Relaxed structures: YScPd2

One point defect at a time was put into YScPd2: Sc vacancy; Y-on-Sc antisite; Pd-on-Y antisite. The perfect cell has 32 atoms. Its lattice was held, and the atoms relaxed.

YScPd2 (Fm-3m), relaxed in PBEsol (Quantum ESPRESSO):
{"group": "Fm-3m", "cell": {"a": 6.737}, "sites": [["Pd", "8c", 0.25, 0.25, 0.25], ["Sc", "4b", 0, 0, 0.5], ["Y", "4a", 0, 0, 0]]}

YScPd2 (Fm-3m), relaxed in LDA (our DFT code):
{"group": "Fm-3m", "cell": {"a": 6.666}, "sites": [["Pd", "8c", 0.25, 0.25, 0.25], ["Sc", "4b", 0, 0, 0.5], ["Y", "4a", 0, 0, 0]]}

YScPd2 (Fm-3m), relaxed in r2SCAN+SOC (our DFT code):
{"group": "Fm-3m", "cell": {"a": 6.803}, "sites": [["Pd", "8c", 0.25, 0.25, 0.25], ["Sc", "4b", 0, 0, 0.5], ["Y", "4a", 0, 0, 0]]}

A neutral Sc vacancy in YScPd2 (Fm-3m), 32-atom cell, relaxed in r2SCAN (our DFT code):
{"group": "Fm-3m", "cell": {"a": 13.608}, "sites": [["Pd", "32f", 0.1212, 0.1212, 0.1212], ["Pd", "32f", 0.1344, 0.1344, 0.3656], ["Sc", "4a", 0, 0, 0], ["Sc", "24d", 0, 0.25, 0.25], ["Y", "8c", 0.25, 0.25, 0.25], ["Y", "24e", 0, 0, 0.2637]]}

A neutral Sc vacancy in YScPd2 (Fm-3m), 32-atom cell, relaxed in PBEsol (Quantum ESPRESSO):
{"group": "Fm-3m", "cell": {"a": 13.475}, "sites": [["Pd", "32f", 0.1213, 0.1213, 0.1213], ["Pd", "32f", 0.134, 0.134, 0.366], ["Sc", "4a", 0, 0, 0], ["Sc", "24d", 0, 0.25, 0.25], ["Y", "8c", 0.25, 0.25, 0.25], ["Y", "24e", 0, 0, 0.2636]]}

A neutral Sc vacancy in YScPd2 (Fm-3m), 32-atom cell, relaxed in LDA (our DFT code):
{"group": "Fm-3m", "cell": {"a": 13.333}, "sites": [["Pd", "32f", 0.1211, 0.1211, 0.1211], ["Pd", "32f", 0.1342, 0.1342, 0.3658], ["Sc", "4a", 0, 0, 0], ["Sc", "24d", 0, 0.25, 0.25], ["Y", "8c", 0.25, 0.25, 0.25], ["Y", "24e", 0, 0, 0.2639]]}

A neutral Sc vacancy in YScPd2 (Fm-3m), 32-atom cell, relaxed in r2SCAN+SOC (our DFT code):
{"group": "Fm-3m", "cell": {"a": 13.606}, "sites": [["Pd", "32f", 0.1213, 0.1213, 0.1213], ["Pd", "32f", 0.1344, 0.1344, 0.3656], ["Sc", "4a", 0, 0, 0], ["Sc", "24d", 0, 0.25, 0.25], ["Y", "8c", 0.25, 0.25, 0.25], ["Y", "24e", 0, 0, 0.2636]]}

A neutral Y-on-Sc antisite in YScPd2 (Fm-3m), 32-atom cell, relaxed in r2SCAN (our DFT code):
{"group": "Fm-3m", "cell": {"a": 13.608}, "sites": [["Pd", "32f", 0.1246, 0.1246, 0.1246], ["Pd", "32f", 0.128, 0.128, 0.372], ["Sc", "4a", 0, 0, 0], ["Sc", "24d", 0, 0.25, 0.25], ["Y", "4b", 0, 0, 0.5], ["Y", "8c", 0.25, 0.25, 0.25], ["Y", "24e", 0, 0, 0.2483]]}

A neutral Y-on-Sc antisite in YScPd2 (Fm-3m), 32-atom cell, relaxed in PBEsol (Quantum ESPRESSO):
{"group": "Fm-3m", "cell": {"a": 13.475}, "sites": [["Pd", "32f", 0.1245, 0.1245, 0.1245], ["Pd", "32f", 0.128, 0.128, 0.372], ["Sc", "4a", 0, 0, 0], ["Sc", "24d", 0, 0.25, 0.25], ["Y", "4b", 0, 0, 0.5], ["Y", "8c", 0.25, 0.25, 0.25], ["Y", "24e", 0, 0, 0.2486]]}

A neutral Y-on-Sc antisite in YScPd2 (Fm-3m), 32-atom cell, relaxed in LDA (our DFT code):
{"group": "Fm-3m", "cell": {"a": 13.333}, "sites": [["Pd", "32f", 0.1245, 0.1245, 0.1245], ["Pd", "32f", 0.1282, 0.1282, 0.3718], ["Sc", "4a", 0, 0, 0], ["Sc", "24d", 0, 0.25, 0.25], ["Y", "4b", 0, 0, 0.5], ["Y", "8c", 0.25, 0.25, 0.25], ["Y", "24e", 0, 0, 0.2487]]}

A neutral Y-on-Sc antisite in YScPd2 (Fm-3m), 32-atom cell, relaxed in r2SCAN+SOC (our DFT code):
{"group": "Fm-3m", "cell": {"a": 13.606}, "sites": [["Pd", "32f", 0.1246, 0.1246, 0.1246], ["Pd", "32f", 0.128, 0.128, 0.372], ["Sc", "4a", 0, 0, 0], ["Sc", "24d", 0, 0.25, 0.25], ["Y", "4b", 0, 0, 0.5], ["Y", "8c", 0.25, 0.25, 0.25], ["Y", "24e", 0, 0, 0.2483]]}

A neutral Pd-on-Y antisite in YScPd2 (Fm-3m), 32-atom cell, relaxed in r2SCAN (our DFT code):
{"group": "Fm-3m", "cell": {"a": 13.608}, "sites": [["Pd", "4a", 0, 0, 0], ["Pd", "32f", 0.1238, 0.1238, 0.3762], ["Pd", "32f", 0.1267, 0.1267, 0.1267], ["Sc", "8c", 0.25, 0.25, 0.25], ["Sc", "24e", 0, 0, 0.2307], ["Y", "4b", 0, 0, 0.5], ["Y", "24d", 0, 0.25, 0.25]]}

A neutral Pd-on-Y antisite in YScPd2 (Fm-3m), 32-atom cell, relaxed in PBEsol (Quantum ESPRESSO):
{"group": "Fm-3m", "cell": {"a": 13.475}, "sites": [["Pd", "4a", 0, 0, 0], ["Pd", "32f", 0.1239, 0.1239, 0.3761], ["Pd", "32f", 0.1264, 0.1264, 0.1264], ["Sc", "8c", 0.25, 0.25, 0.25], ["Sc", "24e", 0, 0, 0.2321], ["Y", "4b", 0, 0, 0.5], ["Y", "24d", 0, 0.25, 0.25]]}

A neutral Pd-on-Y antisite in YScPd2 (Fm-3m), 32-atom cell, relaxed in LDA (our DFT code):
{"group": "Fm-3m", "cell": {"a": 13.333}, "sites": [["Pd", "4a", 0, 0, 0], ["Pd", "32f", 0.1238, 0.1238, 0.3762], ["Pd", "32f", 0.1262, 0.1262, 0.1262], ["Sc", "8c", 0.25, 0.25, 0.25], ["Sc", "24e", 0, 0, 0.2318], ["Y", "4b", 0, 0, 0.5], ["Y", "24d", 0, 0.25, 0.25]]}

A neutral Pd-on-Y antisite in YScPd2 (Fm-3m), 32-atom cell, relaxed in r2SCAN+SOC (our DFT code):
{"group": "Fm-3m", "cell": {"a": 13.606}, "sites": [["Pd", "4a", 0, 0, 0], ["Pd", "32f", 0.1238, 0.1238, 0.3762], ["Pd", "32f", 0.1267, 0.1267, 0.1267], ["Sc", "8c", 0.25, 0.25, 0.25], ["Sc", "24e", 0, 0, 0.2308], ["Y", "4b", 0, 0, 0.5], ["Y", "24d", 0, 0.25, 0.25]]}
